TiNbSe4 (R-3m)

This crystal was modelled from HfZrO4 (R-3m; itself made from ZrO2 by substitution) by replacing Hf by Ti, then replacing Zr by Ta, then replacing Ta by Nb, then replacing O by Se.

Structure relaxed by PBEsol in the program Quantum ESPRESSO.

Computing times, on virtual CPUs of a shared server
Method | k-points | One run
PBEsol (Quantum ESPRESSO) | 11×11×11 | 1.7 min on 8 CPUs
One run is the wall time to compute the 6-atom cell from scratch, at fixed geometry with those k-points, plus any analysis of its bands, orbitals and charges, which differs between methods.

The cell's proportions changed by 35% as it relaxed. A machine-learned potential finds that this structure, once disturbed, distorts and gains at least 202 meV per atom. The density of states is a broadened average over interpolated bands, and can be 20% or more from the value at the Fermi level itself.

The crystal is trigonal (R-3m). Its primitive cell in fractional coordinates:
a, b, c = 4.779, 4.779, 6.344 Å; α, β, γ = 90°, 112.13°, 120°
Se 0.6972 0.3486 0.0459
Se 0.2998 0.1499 0.4497
Se 0.7002 0.8501 0.5503
Se 0.3028 0.6514 0.9541
Nb 0 0.5 0.5
Ti 0 0 0

Property | PBEsol
Formation energy (eV/atom) | −0.641
Volume per atom (Å³) | 18.83
Density of states at E_F (states/eV per atom) | 0.77

It has no band gap in PBEsol, and the states at the Fermi level are mainly Nb d and Ti d. The machine-learned potential SevenNet-0 has no result, as it relaxes the crystal to another structure.

A sample of this composition has been made, with a cell that fits P-3m1 (Hotje et al., 2005).